Relaxed structures: In3AsSb2

Films of In3AsSb2 with (010) faces were cut to different thicknesses. Each has the bulk's composition, and bare surfaces. Indices refer to the conventional cell of the ordered crystal (Imm2). On the cubic axes of the simpler crystal in which As and Sb aren't told apart, (010) is of the type {110}. The in-plane lattice was held at the bulk's, and all atoms relaxed.

The (010) surface of In3AsSb2 (Imm2), 6.8 Å film, relaxed in r2SCAN (VASP):
6
Lattice="6.3996 0 0 0 4.5356 0 0 0 17.4889" pbc="T T F"
Sb 4.832 0 6.199
In 3.373 2.268 6.985
In 6.216 0 8.744
As 1.373 2.268 8.744
In 3.373 2.268 10.503
Sb 4.832 0 11.29

The (010) surface of In3AsSb2 (Imm2), 6.8 Å film, relaxed in PBE (CP2K):
6
Lattice="6.4931 0 0 0 4.6067 0 0 0 17.4889" pbc="T T F"
Sb 4.906 0 6.162
In 3.423 2.303 6.958
In 6.298 0 8.744
As 1.392 2.303 8.744
In 3.423 2.303 10.531
Sb 4.906 0 11.327

The (010) surface of In3AsSb2 (Imm2), 13.5 Å film, relaxed in r2SCAN (VASP):
12
Lattice="6.3996 0 0 0 4.5356 0 0 0 24.2569" pbc="T T F"
Sb 4.876 0 6.18
In 3.512 2.268 7.114
In 0.001 0 8.594
As 1.472 2.268 8.766
Sb 4.717 0 10.914
In 3.02 2.268 10.95
In 6.22 0 13.307
Sb 1.517 2.268 13.343
As 4.672 0 15.491
In 3.201 2.268 15.663
In 0.312 0 17.143
Sb 1.677 2.268 18.077

The (010) surface of In3AsSb2 (Imm2), 13.5 Å film, relaxed in PBE (CP2K):
12
Lattice="6.4931 0 0 0 4.6067 0 0 0 24.2569" pbc="T T F"
Sb 4.948 0 6.1
In 3.56 2.303 7.036
In 6.488 0 8.55
As 1.493 2.303 8.72
Sb 4.787 0 10.904
In 3.073 2.303 10.929
In 6.319 0 13.328
Sb 1.54 2.303 13.353
As 4.739 0 15.537
In 3.242 2.303 15.707
In 0.314 0 17.22
Sb 1.702 2.303 18.157

The (010) surface of In3AsSb2 (Imm2), 20.3 Å film, relaxed in r2SCAN (VASP):
18
Lattice="6.3996 0 0 0 4.5356 0 0 0 31.0249" pbc="T T F"
Sb 4.916 0 6.176
In 3.545 2.268 7.095
In 0.027 0 8.6
As 1.501 2.268 8.738
Sb 4.757 0 10.929
In 3.062 2.268 10.904
In 6.257 0 13.34
Sb 1.533 2.268 13.28
As 4.726 0 15.512
In 3.272 2.268 15.512
In 6.257 0 17.684
Sb 1.533 2.268 17.745
Sb 4.757 0 20.096
In 3.062 2.268 20.121
As 1.501 2.268 22.287
In 0.027 0 22.425
In 3.545 2.268 23.93
Sb 4.916 0 24.849

The (010) surface of In3AsSb2 (Imm2), 20.3 Å film, relaxed in PBE (CP2K):
18
Lattice="6.4931 0 0 0 4.6067 0 0 0 31.0249" pbc="T T F"
Sb 4.987 0 6.043
In 3.585 2.303 6.957
In 0.016 0 8.504
As 1.521 2.303 8.643
In 3.111 2.303 10.837
Sb 4.827 0 10.87
Sb 1.561 2.303 13.246
In 6.358 0 13.31
As 4.803 0 15.512
In 3.325 2.303 15.512
In 6.358 0 17.715
Sb 1.561 2.303 17.778
Sb 4.827 0 20.155
In 3.111 2.303 20.188
As 1.521 2.303 22.382
In 0.016 0 22.52
In 3.585 2.303 24.068
Sb 4.987 0 24.982
